Crystal record: Fe10SnSi (C2/m)

This crystal was derived from Fe5Ge (Cmmm) by replacing Ge by Sn, then replacing 50% of the Sn by Si in an ordered pattern.

Method
We optimised the atoms and lattice with plane-wave PBEsol in VASP, keeping the symmetry. We then ran r2SCAN (VASP) on the result. For comparison we relaxed it with the machine-learned potential MACE-MPA-0.

Computing times, on virtual CPUs of a shared Intel Xeon server
Method | k-points | One run
PBEsol (VASP) | 6×6×5 | not given
r2SCAN (VASP) | 6×6×5 | not given
v2-sregTM (VASP) | 6×6×5 | not given
MACE-MPA-0 | n/a | under 1 s on 1 CPU
PBEsol+DMFT (w2dynamics) | 8×8×6 | 11 min on 16 CPUs
One run is the wall time to compute the 12-atom cell from scratch, at fixed geometry with those k-points, plus any analysis of its bands, orbitals and charges, which differs between methods. DMFT's k-points and times are for primitive cells, which can have fewer atoms, and one run covers its bands and all the iterations of its loop.

The density of states is a broadened average over interpolated bands, and can be 20% or more from the value at the Fermi level itself. The spins were started parallel, and another order may lie lower. The k-mesh alone can make changes of about 3% in the density of states, so its trend here is hardly resolved.

Structure
data_Fe10SnSi
_symmetry_space_group_name_H-M 'C2/m'
_symmetry_Int_Tables_number 12
_cell_length_a 7.897
_cell_length_b 5.957
_cell_length_c 6.193
_cell_angle_alpha 90
_cell_angle_beta 108.36
_cell_angle_gamma 90
loop_
_atom_site_label
_atom_site_fract_x
_atom_site_fract_y
_atom_site_fract_z
Fe1 0.25 0.25 0
Fe2 0.0865 0.2377 0.3441
Fe3 0.1665 0 0.6695
Fe4 0.334 0 0.3359
Si1 0 0 0
Sn1 0 0.5 0

Properties
Property | PBEsol | MACE-MPA-0 | r2SCAN
Formation energy (eV/atom) | −0.032 | −0.009 | n/a
Spin moment per atom (μB) | 1.65 | n/a | 2.06
Volume per atom (Å³) | 11.52 | 12.31 | n/a
Bulk modulus (GPa) | n/a | 173 | n/a
Density of states within 0.4 eV of E_F (states/eV per atom) | 0.97 | n/a | 0.60

It has no band gap in PBEsol, and the states at the Fermi level are mainly Fe d. Dynamical mean-field theory (PBEsol+DMFT in w2dynamics; U = 6.6 eV and J = 0.82 eV on Fe d) describes the paramagnet at 600 K. Such results depend on U and J. The paramagnet is a bad metal, in which d electrons of Fe scatter too strongly to form quasiparticles, so it has no mass enhancement. It has unscreened d moments of up to 2.2 μB.

Stability
At 0 K, MACE-MPA-0 finds no imaginary vibration in a supercell of 48 atoms. Its PBEsol energy of mixing from Fe5Sn and Fe5Si in the Cmmm structure is +40 meV/atom.